Relaxed structures: Ti3MoN2

Films of Ti3MoN2 with (010) faces were cut to different thicknesses. Each has the bulk's composition, and bare surfaces. Indices refer to the conventional cell of the ordered crystal (Imm2). On the tetragonal axes of the simpler crystal in which Ti and Mo aren't told apart, (010) is of the type {100}. The in-plane lattice was held at the bulk's, and all atoms relaxed.

The (010) surface of Ti3MoN2 (Imm2), 4.2 Å film, relaxed in r2SCAN (VASP):
12
Lattice="8.5958 0 0 0 4.1669 0 0 0 15.0775" pbc="T T F"
N 4.356 2.083 6.276
N 2.105 0 6.38
Ti 4.139 0 6.526
Ti 0.132 0 6.635
Ti 6.304 2.083 6.589
Mo 2.305 2.083 6.759
Mo 6.603 0 8.318
Ti 4.43 2.083 8.442
Ti 2.006 0 8.489
Ti 8.437 2.083 8.551
N 6.403 2.083 8.698
N 0.058 0 8.801

The (010) surface of Ti3MoN2 (Imm2), 4.2 Å film, relaxed in PBEsol (Quantum ESPRESSO):
12
Lattice="8.5354 0 0 0 4.1261 0 0 0 15.0775" pbc="T T F"
N 4.319 2.063 6.285
N 2.09 0 6.388
Ti 4.114 0 6.538
Ti 0.127 0 6.648
Ti 6.262 2.063 6.6
Mo 2.293 2.063 6.722
Mo 6.56 0 8.355
Ti 4.394 2.063 8.429
Ti 1.994 0 8.477
Ti 8.382 2.063 8.54
N 6.358 2.063 8.69
N 0.051 0 8.793
